Relaxed structures: Al3NPAs

A uniaxial stress strained Al3NPAs along [0001]. Positive strain is tensile. Indices refer to the conventional cell of the ordered crystal (P3m1). The atoms and the rest of the lattice relaxed, so that the only stress is the imposed one.

Al3NPAs (P3m1), -1.5% uniaxial strain along [0001], relaxed in PBE (VASP):
{"group": "P3m1", "cell": {"a": 3.702, "c": 9.033}, "sites": [["Al", "1a", 0, 0, 0.9929], ["Al", "1b", "1/3", "2/3", 0.3758], ["Al", "1c", "2/3", "1/3", 0.6371], ["As", "1a", 0, 0, 0.2623], ["N", "1b", "1/3", "2/3", 0.585], ["P", "1c", "2/3", "1/3", 0.8968]]}

Al3NPAs (P3m1), -0.75% uniaxial strain along [0001], relaxed in PBE (VASP):
{"group": "P3m1", "cell": {"a": 3.694, "c": 9.102}, "sites": [["Al", "1a", 0, 0, 0.9933], ["Al", "1b", "1/3", "2/3", 0.3765], ["Al", "1c", "2/3", "1/3", 0.6374], ["As", "1a", 0, 0, 0.2618], ["N", "1b", "1/3", "2/3", 0.5846], ["P", "1c", "2/3", "1/3", 0.8963]]}

Al3NPAs (P3m1), +0.75% uniaxial strain along [0001], relaxed in PBE (VASP):
{"group": "P3m1", "cell": {"a": 3.679, "c": 9.239}, "sites": [["Al", "1a", 0, 0, 0.9938], ["Al", "1b", "1/3", "2/3", 0.3781], ["Al", "1c", "2/3", "1/3", 0.6379], ["As", "1a", 0, 0, 0.261], ["N", "1b", "1/3", "2/3", 0.5839], ["P", "1c", "2/3", "1/3", 0.8953]]}

Al3NPAs (P3m1), +1.5% uniaxial strain along [0001], relaxed in PBE (VASP):
{"group": "P3m1", "cell": {"a": 3.673, "c": 9.308}, "sites": [["Al", "1a", 0, 0, 0.9942], ["Al", "1b", "1/3", "2/3", 0.3785], ["Al", "1c", "2/3", "1/3", 0.6381], ["As", "1a", 0, 0, 0.2608], ["N", "1b", "1/3", "2/3", 0.5834], ["P", "1c", "2/3", "1/3", 0.895]]}

Al3NPAs (P3m1), +1.5% uniaxial strain along [0001], other dimensions held, relaxed in PBE (VASP):
{"group": "P3m1", "cell": {"a": 3.686, "c": 9.308}, "sites": [["Al", "1a", 0, 0, 0.994], ["Al", "1b", "1/3", "2/3", 0.3782], ["Al", "1c", "2/3", "1/3", 0.6381], ["As", "1a", 0, 0, 0.2611], ["N", "1b", "1/3", "2/3", 0.5833], ["P", "1c", "2/3", "1/3", 0.8953]]}
